Relaxed structures: CaPd2Au4

In CaPd2Au4, one Au atom in 16 was replaced by Zn, Ga or Cd. All runs used one cell of 28 atoms, in which the atoms and the lattice relaxed.

CaPd2Au4 (I4/mmm), relaxed in HISS:
{"group": "I4/mmm", "cell": {"a": 6.944, "c": 5.426}, "sites": [["Au", "8h", 0.2007, 0.2007, 0.5], ["Ca", "2a", 0, 0, 0], ["Pd", "4d", 0, 0.5, 0.25]]}

Zn substituting for Au in CaPd2Au4 (I4/mmm), 1 in 16, relaxed in r2SCAN:
{"group": "Imm2", "cell": {"a": 9.718, "b": 10.777, "c": 9.835}, "sites": [["Au", "2a", 0, 0, 0.7015], ["Au", "2b", 0, 0.5, 0.2974], ["Au", "2b", 0, 0.5, 0.703], ["Au", "4c", 0.1903, 0, 0.4956], ["Au", "4c", 0.2002, 0.5, 0.4993], ["Au", "4d", 0, 0.2424, 0.2036], ["Au", "4d", 0, 0.2504, 0.8005], ["Au", "8e", 0.2001, 0.252, 0.0001], ["Ca", "2a", 0, 0, 0.9962], ["Ca", "2b", 0, 0.5, 0.0008], ["Ca", "4d", 0, 0.2566, 0.5031], ["Pd", "8e", 0.2446, 0.1236, 0.2494], ["Pd", "8e", 0.2493, 0.3746, 0.249], ["Zn", "2a", 0, 0, 0.3032]]}

Zn substituting for Au in CaPd2Au4 (I4/mmm), 1 in 16, relaxed in PBEsol:
{"group": "Imm2", "cell": {"a": 9.634, "b": 10.683, "c": 9.736}, "sites": [["Au", "2a", 0, 0, 0.7019], ["Au", "2b", 0, 0.5, 0.2977], ["Au", "2b", 0, 0.5, 0.703], ["Au", "4c", 0.1915, 0, 0.4961], ["Au", "4c", 0.2004, 0.5, 0.4994], ["Au", "4d", 0, 0.2438, 0.2031], ["Au", "4d", 0, 0.2504, 0.8002], ["Au", "8e", 0.2004, 0.2517, 0.9999], ["Ca", "2a", 0, 0, 0.9972], ["Ca", "2b", 0, 0.5, 0.0009], ["Ca", "4d", 0, 0.2563, 0.5028], ["Pd", "8e", 0.2452, 0.1238, 0.2494], ["Pd", "8e", 0.2495, 0.3746, 0.2491], ["Zn", "2a", 0, 0, 0.3031]]}

Zn substituting for Au in CaPd2Au4 (I4/mmm), 1 in 16, relaxed in HSE06:
{"group": "Imm2", "cell": {"a": 9.736, "b": 10.83, "c": 9.866}, "sites": [["Au", "2a", 0, 0, 0.7009], ["Au", "2b", 0, 0.5, 0.2986], ["Au", "2b", 0, 0.5, 0.7034], ["Au", "4c", 0.1912, 0, 0.4962], ["Au", "4c", 0.2, 0.5, 0.4999], ["Au", "4d", 0, 0.2449, 0.2027], ["Au", "4d", 0, 0.2508, 0.8003], ["Au", "8e", 0.1999, 0.2517, 0.9999], ["Ca", "2a", 0, 0, 0.9947], ["Ca", "2b", 0, 0.5, 0.0016], ["Ca", "4d", 0, 0.2569, 0.503], ["Pd", "8e", 0.2437, 0.1236, 0.2497], ["Pd", "8e", 0.2498, 0.3746, 0.2491], ["Zn", "2a", 0, 0, 0.3021]]}

Ga substituting for Au in CaPd2Au4 (I4/mmm), 1 in 16, relaxed in r2SCAN:
{"group": "Imm2", "cell": {"a": 9.706, "b": 10.781, "c": 9.864}, "sites": [["Au", "2a", 0, 0, 0.7028], ["Au", "2b", 0, 0.5, 0.2966], ["Au", "2b", 0, 0.5, 0.7027], ["Au", "4c", 0.1874, 0, 0.4967], ["Au", "4c", 0.2002, 0.5, 0.4991], ["Au", "4d", 0, 0.2448, 0.2031], ["Au", "4d", 0, 0.2511, 0.8006], ["Au", "8e", 0.2001, 0.2527, 0.9998], ["Ca", "2a", 0, 0, 0.994], ["Ca", "2b", 0, 0.5, 0], ["Ca", "4d", 0, 0.259, 0.5039], ["Ga", "2a", 0, 0, 0.3034], ["Pd", "8e", 0.2429, 0.1233, 0.249], ["Pd", "8e", 0.2495, 0.3744, 0.2496]]}

Ga substituting for Au in CaPd2Au4 (I4/mmm), 1 in 16, relaxed in PBEsol:
{"group": "Imm2", "cell": {"a": 9.624, "b": 10.689, "c": 9.764}, "sites": [["Au", "2a", 0, 0, 0.7024], ["Au", "2b", 0, 0.5, 0.2971], ["Au", "2b", 0, 0.5, 0.7028], ["Au", "4c", 0.1891, 0, 0.497], ["Au", "4c", 0.2003, 0.5, 0.4992], ["Au", "4d", 0, 0.2454, 0.2027], ["Au", "4d", 0, 0.2509, 0.8005], ["Au", "8e", 0.2004, 0.2522, 0.9997], ["Ca", "2a", 0, 0, 0.9944], ["Ca", "2b", 0, 0.5, 0.0003], ["Ca", "4d", 0, 0.2588, 0.5038], ["Ga", "2a", 0, 0, 0.3034], ["Pd", "8e", 0.2439, 0.1236, 0.249], ["Pd", "8e", 0.2496, 0.3745, 0.2496]]}

Ga substituting for Au in CaPd2Au4 (I4/mmm), 1 in 16, relaxed in HSE06:
{"group": "Imm2", "cell": {"a": 9.715, "b": 10.833, "c": 9.897}, "sites": [["Au", "2a", 0, 0, 0.7025], ["Au", "2b", 0, 0.5, 0.2981], ["Au", "2b", 0, 0.5, 0.703], ["Au", "4c", 0.1878, 0, 0.4973], ["Au", "4c", 0.1998, 0.5, 0.4997], ["Au", "4d", 0, 0.248, 0.2018], ["Au", "4d", 0, 0.2521, 0.8003], ["Au", "8e", 0.1998, 0.2522, 0.9996], ["Ca", "2a", 0, 0, 0.9927], ["Ca", "2b", 0, 0.5, 0.0008], ["Ca", "4d", 0, 0.2589, 0.5035], ["Ga", "2a", 0, 0, 0.3022], ["Pd", "8e", 0.2403, 0.1231, 0.2498], ["Pd", "8e", 0.2498, 0.1256, 0.7495]]}

Cd substituting for Au in CaPd2Au4 (I4/mmm), 1 in 16, relaxed in r2SCAN:
{"group": "Imm2", "cell": {"a": 9.785, "b": 10.821, "c": 9.842}, "sites": [["Au", "2a", 0, 0, 0.6933], ["Au", "2b", 0, 0.5, 0.2992], ["Au", "2b", 0, 0.5, 0.7024], ["Au", "4c", 0.2005, 0, 0.499], ["Au", "4c", 0.2014, 0.5, 0.5007], ["Au", "4d", 0, 0.248, 0.2026], ["Au", "4d", 0, 0.2485, 0.8015], ["Au", "8e", 0.2004, 0.2512, 0.0008], ["Ca", "2a", 0, 0, 0.9844], ["Ca", "2b", 0, 0.5, 0.0002], ["Ca", "4d", 0, 0.2599, 0.5044], ["Cd", "2a", 0, 0, 0.2995], ["Pd", "8e", 0.2498, 0.3752, 0.2509], ["Pd", "8e", 0.2498, 0.1253, 0.2493]]}

Cd substituting for Au in CaPd2Au4 (I4/mmm), 1 in 16, relaxed in PBEsol:
{"group": "Imm2", "cell": {"a": 9.701, "b": 10.722, "c": 9.743}, "sites": [["Au", "2a", 0, 0, 0.6941], ["Au", "2b", 0, 0.5, 0.2995], ["Au", "2b", 0, 0.5, 0.7024], ["Au", "4c", 0.2012, 0, 0.4994], ["Au", "4c", 0.2013, 0.5, 0.5006], ["Au", "4d", 0, 0.2486, 0.8012], ["Au", "4d", 0, 0.2488, 0.202], ["Au", "8e", 0.2007, 0.2509, 0.0007], ["Ca", "2a", 0, 0, 0.9861], ["Ca", "2b", 0, 0.5, 0.0003], ["Ca", "4d", 0, 0.2588, 0.5039], ["Cd", "2a", 0, 0, 0.2999], ["Pd", "8e", 0.2499, 0.3752, 0.2509], ["Pd", "8e", 0.2499, 0.3746, 0.7494]]}

Cd substituting for Au in CaPd2Au4 (I4/mmm), 1 in 16, relaxed in HSE06:
{"group": "Imm2", "cell": {"a": 9.805, "b": 10.868, "c": 9.872}, "sites": [["Au", "2a", 0, 0, 0.6927], ["Au", "2b", 0, 0.5, 0.3001], ["Au", "2b", 0, 0.5, 0.7026], ["Au", "4c", 0.2007, 0, 0.4993], ["Au", "4c", 0.2011, 0.5, 0.501], ["Au", "4d", 0, 0.2489, 0.8015], ["Au", "4d", 0, 0.2492, 0.2021], ["Au", "8e", 0.2002, 0.251, 0.0008], ["Ca", "2a", 0, 0, 0.9833], ["Ca", "2b", 0, 0.5, 0.0008], ["Ca", "4d", 0, 0.2596, 0.5043], ["Cd", "2a", 0, 0, 0.2987], ["Pd", "8e", 0.2493, 0.1254, 0.2496], ["Pd", "8e", 0.2499, 0.1248, 0.751]]}

Cd substituting for Au in CaPd2Au4 (I4/mmm), 1 in 16, relaxed in HISS:
{"group": "Imm2", "cell": {"a": 9.799, "b": 10.872, "c": 9.874}, "sites": [["Au", "2a", 0, 0, 0.6928], ["Au", "2b", 0, 0.5, 0.3002], ["Au", "2b", 0, 0.5, 0.7028], ["Au", "4c", 0.2004, 0, 0.4993], ["Au", "4c", 0.2011, 0.5, 0.5011], ["Au", "4d", 0, 0.2491, 0.8014], ["Au", "4d", 0, 0.2492, 0.2021], ["Au", "8e", 0.2002, 0.251, 0.0008], ["Ca", "2a", 0, 0, 0.983], ["Ca", "2b", 0, 0.5, 0.0008], ["Ca", "4d", 0, 0.2596, 0.5043], ["Cd", "2a", 0, 0, 0.2985], ["Pd", "8e", 0.2489, 0.1253, 0.2497], ["Pd", "8e", 0.2498, 0.1248, 0.751]]}
